Trigonal CsErTe2 from first principles

This crystal was derived from CsErS2 (R-3m) by replacing S by Te.

How was it computed?
Structure relaxed by PBEsol in the program VASP. Relaxed separately: the machine-learned potential MACE-MPA-0.

Computing times, on virtual CPUs of a shared Intel Xeon server
Method | k-points | One run
PBEsol (VASP) | 10×10×10 | 4.6 min on 16 CPUs
MACE-MPA-0 | n/a | under 1 s on 1 CPU
One run is the wall time to compute the 4-atom cell from scratch, at fixed geometry with those k-points, plus any analysis of its bands, orbitals and charges, which differs between methods.

PBEsol: Without U the 4f levels lie too near the Fermi level. The Fermi velocity is from interpolated bands, which at times puts it 10 to 20% too low. The density of states is a broadened average over interpolated bands, and can be 20% or more from the value at the Fermi level itself. The spins were started parallel, and another order may lie lower.

Where are the atoms?
{"space_group": "R-3m (No. 166, hexagonal axes)", "abc_angstrom": [4.472, 4.472, 26.298], "angles": [90, 90, 120], "sites": [["Te", "6c", 0, 0, 0.2299], ["Cs", "3a", 0, 0, 0], ["Er", "3b", 0, 0, 0.5]]}

What does the calculation predict?
Property | PBEsol | MACE-MPA-0
Formation energy (eV/atom) | −1.281 | −1.402
Spin moment per atom (μB) | 0.70 | n/a
Volume per atom (Å³) | 37.96 | 39.74
Bulk modulus (GPa) | n/a | 26
Density of states at E_F (states/eV per atom) | 2.18 | n/a
Mean Fermi velocity (10⁵ m/s) | 0.5 | n/a

It has no band gap in PBEsol, and the states at the Fermi level are mainly Er f. r2SCAN-L in the program VASP has no result, as it failed a test of convergence. OFR2 in the program VASP has no result, as it failed a test of convergence.

What is known of its stability?
At 0 K, MACE-MPA-0 finds no imaginary vibration in a supercell of 16 atoms.